Relaxed structures: MgAl2O4

In MgAl2O4, one Mg atom in 6 was replaced by Na or Fe. All runs used one cell of 42 atoms, in which the atoms and the lattice relaxed.

Na substituting for Mg in MgAl2O4 (Cmcm), 1 in 6, spin-polarized, relaxed in r2SCAN:
{"group": "Amm2", "cell": {"a": 9.453, "b": 8.303, "c": 9.211}, "sites": [["Al", "4c", 0.1789, 0, 0.6952], ["Al", "4c", 0.3245, 0, 0.9664], ["Al", "8f", 0.1827, 0.1665, 0.199], ["Al", "8f", 0.3241, 0.1674, 0.468], ["Mg", "2b", 0.5, 0, 0.221], ["Mg", "4d", 0, 0.1719, 0.9552], ["Mg", "4e", 0.5, 0.167, 0.7214], ["Na", "2a", 0, 0, 0.4487], ["O", "2a", 0, 0, 0.7846], ["O", "2b", 0.5, 0, 0.8798], ["O", "4c", 0.1411, 0, 0.0648], ["O", "4c", 0.2506, 0, 0.3318], ["O", "4c", 0.3613, 0, 0.602], ["O", "4d", 0, 0.1798, 0.2757], ["O", "4e", 0.5, 0.1666, 0.3812], ["O", "8f", 0.1455, 0.1711, 0.5666], ["O", "8f", 0.2517, 0.1663, 0.8335], ["O", "8f", 0.3629, 0.1651, 0.1026]]}

Na substituting for Mg in MgAl2O4 (Cmcm), 1 in 6, spin-polarized, relaxed in PBEsol:
{"group": "Amm2", "cell": {"a": 9.438, "b": 8.337, "c": 9.244}, "sites": [["Al", "4c", 0.1771, 0, 0.6961], ["Al", "4c", 0.3236, 0, 0.9667], ["Al", "8f", 0.1805, 0.1662, 0.1994], ["Al", "8f", 0.3232, 0.1672, 0.4681], ["Mg", "2b", 0.5, 0, 0.2216], ["Mg", "4d", 0, 0.1718, 0.951], ["Mg", "4e", 0.5, 0.167, 0.7214], ["Na", "2a", 0, 0, 0.4478], ["O", "2a", 0, 0, 0.7857], ["O", "2b", 0.5, 0, 0.8802], ["O", "4c", 0.1411, 0, 0.0639], ["O", "4c", 0.252, 0, 0.3319], ["O", "4c", 0.3614, 0, 0.6027], ["O", "4d", 0, 0.177, 0.2758], ["O", "4e", 0.5, 0.1667, 0.3817], ["O", "8f", 0.145, 0.171, 0.5664], ["O", "8f", 0.2518, 0.1665, 0.8337], ["O", "8f", 0.3631, 0.1653, 0.103]]}

Fe substituting for Mg in MgAl2O4 (Cmcm), 1 in 6, spin-polarized, relaxed in r2SCAN:
{"group": "Amm2", "cell": {"a": 9.384, "b": 8.335, "c": 9.186}, "sites": [["Al", "4c", 0.1756, 0, 0.6985], ["Al", "4c", 0.323, 0, 0.9674], ["Al", "8f", 0.1777, 0.1662, 0.1989], ["Al", "8f", 0.3238, 0.167, 0.468], ["Fe", "2a", 0, 0, 0.4471], ["Mg", "2b", 0.5, 0, 0.2213], ["Mg", "4d", 0, 0.1681, 0.9449], ["Mg", "4e", 0.5, 0.1665, 0.7224], ["O", "2a", 0, 0, 0.7865], ["O", "2b", 0.5, 0, 0.8816], ["O", "4c", 0.1405, 0, 0.0636], ["O", "4c", 0.2496, 0, 0.3335], ["O", "4c", 0.36, 0, 0.603], ["O", "4d", 0, 0.1696, 0.2819], ["O", "4e", 0.5, 0.1663, 0.3814], ["O", "8f", 0.1416, 0.1678, 0.5641], ["O", "8f", 0.2505, 0.167, 0.8334], ["O", "8f", 0.3606, 0.1664, 0.1032]]}

Fe substituting for Mg in MgAl2O4 (Cmcm), 1 in 6, spin-polarized, relaxed in PBEsol:
{"group": "Amm2", "cell": {"a": 9.393, "b": 8.354, "c": 9.206}, "sites": [["Al", "4c", 0.175, 0, 0.698], ["Al", "4c", 0.3228, 0, 0.9672], ["Al", "8f", 0.1778, 0.166, 0.1991], ["Al", "8f", 0.3237, 0.167, 0.468], ["Fe", "2a", 0, 0, 0.4472], ["Mg", "2b", 0.5, 0, 0.2214], ["Mg", "4d", 0, 0.1687, 0.9449], ["Mg", "4e", 0.5, 0.1665, 0.7225], ["O", "2a", 0, 0, 0.7871], ["O", "2b", 0.5, 0, 0.8816], ["O", "4c", 0.1403, 0, 0.0633], ["O", "4c", 0.25, 0, 0.3335], ["O", "4c", 0.36, 0, 0.6035], ["O", "4d", 0, 0.1687, 0.2824], ["O", "4e", 0.5, 0.1664, 0.3814], ["O", "8f", 0.1411, 0.1679, 0.5634], ["O", "8f", 0.2504, 0.1671, 0.8333], ["O", "8f", 0.3607, 0.1664, 0.1036]]}
